Ni2Au2CdGe (P-6m2)

Ni2Au2CdGe was built from Ni2Cu2CdGe (P-6m2; itself made from Ni2In by substitution) by replacing Cu by Au.

The geometry is from PBE (VASP, 500 eV cutoff) under symmetry constraints. Values from the machine-learned potential PET-OMat-S follow a separate relaxation.

Computing times, on virtual CPUs of a shared server
Method | k-points | One run
PBE (VASP) | 11×11×8 | 2 min on 1 CPU
r2SCAN+rVV10 (VASP) | 11×11×8 | 4.9 min on 4 CPUs
PET-OMat-S | n/a | under 1 s on 1 CPU
One run is the wall time to compute the 6-atom cell from scratch, at fixed geometry with those k-points, plus any analysis of its bands, orbitals and charges, which differs between methods.

A machine-learned potential finds that this structure, once disturbed, distorts and gains at least 66 meV per atom. The density of states is a broadened average over interpolated bands, and can be 20% or more from the value at the Fermi level itself. The properties listed below are for a state with no moment on Ni.

Method | Formation energy (eV/atom) | Volume per atom (Å³) | Bulk modulus (GPa) | Density of states at E_F (states/eV per atom)
PBE | 0.017 | 15.62 | n/a | 0.63
PET-OMat-S | 0.018 | 15.51 | 132 | n/a

It has no band gap in PBE.

At 0 K, PET-OMat-S finds it unstable, with imaginary vibration at the zone centre (down to 75i cm⁻¹).

Hexagonal, P-6m2 (No. 187), with a = 4.406 Å, c = 5.576 Å
Ni 1f (2/3, 1/3, 1/2), 1c (1/3, 2/3, 0)
Au 2g (0, 0, 0.249)
Ge 1e (2/3, 1/3, 0)
Cd 1d (1/3, 2/3, 1/2)